Trigonal Co2MoSi3 from first principles

The starting structure is that of CoSi2 (Fm-3m), with 1/4 of the Si replaced by Mo in one ordered arrangement.

Our DFT code relaxed the cell in PBEsol, with our DFT code's soft PAW datasets, plane waves to 420 eV, Gaussian smearing of 0.02 eV. That geometry also served for the hybrid HSE06 (our DFT code) and r2SCAN (VASP). A copy was also relaxed with the machine-learned potential MACE-MPA-0.

Computing times, on virtual CPUs of a shared AMD EPYC server
Method | k-points | One run
PBEsol (our DFT code) | 8×8×8 | 22 s on 1 CPU
r2SCAN (VASP) | 8×8×8 | not given
HSE06 (our DFT code) | 4×4×4 | 51 s on 1 CPU
HSEsol (our DFT code) | 4×4×4 | 52 s on 1 CPU
MACE-MPA-0 | n/a | under 1 s on 1 CPU
One run is the wall time to compute the 6-atom cell from scratch, at fixed geometry with those k-points, plus any analysis of its bands, orbitals and charges, which differs between methods.

The properties listed below are for a state with no moment on Co.

The crystal is trigonal (R3m). Its primitive cell in POSCAR format:
Co2MoSi3
1.0
1.9018 3.294 0
-1.9018 3.294 0
0 -2.196 6.3211
Si Co Mo
3 2 1
Direct
0.6274 0.6274 0.8823
0.3754 0.3754 0.1263
0.1216 0.1216 0.3648
0.0001 0.0001 0.0003
0.5006 0.5006 0.5017
0.8749 0.8749 0.6246

Band gap (eV): PBEsol gives 0.25, HSE06 gives 0.69, r2SCAN gives 0.35
Formation energy (eV/atom): PBEsol gives −0.481, MACE-MPA-0 gives −0.297
Volume per atom (Å³): PBEsol gives 13.20, MACE-MPA-0 gives 13.83
Bulk modulus (GPa): PBEsol gives 209, MACE-MPA-0 gives 185
Harmonic-mean electron mass (m_e): r2SCAN gives 1.416
Harmonic-mean hole mass (m_e): r2SCAN gives 0.90
Shear modulus (GPa): PBEsol gives 108, MACE-MPA-0 gives 67
Debye temperature from elasticity (K): PBEsol gives 585, MACE-MPA-0 gives 468
Highest TO phonon at Γ (cm⁻¹): PBEsol gives 389, MACE-MPA-0 gives 331

At 0 K, PBEsol finds no imaginary vibration at the zone centre.